Relaxed structures: KSbO2

Films of KSbO2 with (001) faces were cut to different thicknesses. Each has the bulk's composition, and bare surfaces. Indices refer to the conventional cell of the ordered crystal (C2/c). The in-plane lattice was held at the bulk's, and all atoms relaxed.

KSbO2 (C2/c), relaxed in PBEsol (Quantum ESPRESSO):
{"group": "C2/c", "cell": {"a": 7.818, "b": 8.147, "c": 5.631, "beta": 124.95}, "sites": [["K", "4e", 0, 0.3654, 0.75], ["O", "8f", 0.1845, 0.0538, 0.7201], ["Sb", "4e", 0, 0.1, 0.25]]}

The (001) surface of KSbO2 (C2/c), 4.6 Å film, relaxed in PBEsol (Quantum ESPRESSO):
8
Lattice="5.6454 0.0281 0 -0.2606 5.6395 0 0 0 15.5856" pbc="T T F"
K 2.888 1.622 6.446
O 0.167 0.929 6.654
Sb 5.335 4.716 6.665
O 3.292 4.591 6.894
O 5.271 4.422 8.692
O 3.011 2.415 8.932
Sb 3.228 4.297 8.921
K 0.29 1.722 9.139

The (001) surface of KSbO2 (C2/c), 6.9 Å film, relaxed in PBEsol (Quantum ESPRESSO):
12
Lattice="5.6454 0.0281 0 -0.2606 5.6395 0 0 0 17.8849" pbc="T T F"
K 3.039 1.601 6.362
O 0.183 0.889 6.54
O 3.56 4.327 6.828
Sb -0.121 4.659 6.861
K 0.23 1.859 8.942
Sb 3.139 4.487 8.942
O 5.154 4.71 8.918
O 3.019 2.463 8.967
Sb 3.061 2.095 11.024
O 3.32 4.075 11.057
O 1.196 1.956 11.344
K 0.37 4.706 11.523

The (001) surface of KSbO2 (C2/c), 9.2 Å film, relaxed in PBEsol (Quantum ESPRESSO):
16
Lattice="5.6454 0.0281 0 -0.2606 5.6395 0 0 0 20.1842" pbc="T T F"
K 2.882 1.713 6.423
O 0.017 0.994 6.533
Sb 5.307 4.774 6.716
O 3.329 4.496 6.856
O 5.141 4.675 8.79
K 0.22 1.911 8.925
O 2.867 2.591 9.032
Sb 3.118 4.554 8.996
Sb 3.238 2.136 11.188
O 3.489 4.099 11.152
K 0.491 4.751 11.259
O 1.215 2.015 11.394
O 3.027 2.194 13.329
Sb 1.049 1.916 13.469
O 0.955 0.028 13.652
K 3.474 4.977 13.761

The (001) surface of KSbO2 (C2/c), 11.5 Å film, relaxed in PBEsol (Quantum ESPRESSO):
20
Lattice="5.6454 0.0281 0 -0.2606 5.6395 0 0 0 22.4835" pbc="T T F"
K 2.999 1.605 6.401
O 0.111 0.902 6.532
O 3.486 4.327 6.79
Sb -0.192 4.657 6.755
O 5.167 4.641 8.817
K 0.269 1.847 8.937
Sb 3.143 4.46 8.913
O 2.986 2.489 9.05
O 3.402 4.156 11.092
Sb 3.238 2.184 11.242
K 0.498 4.786 11.242
O 1.276 1.918 11.392
O 2.92 2.419 13.433
K 3.422 5.165 13.547
Sb 0.959 2.162 13.57
O 0.882 0.131 13.666
O 1.109 1.825 15.693
Sb 0.592 5.482 15.729
O 4.357 5.371 15.951
K 3.803 2.452 16.083
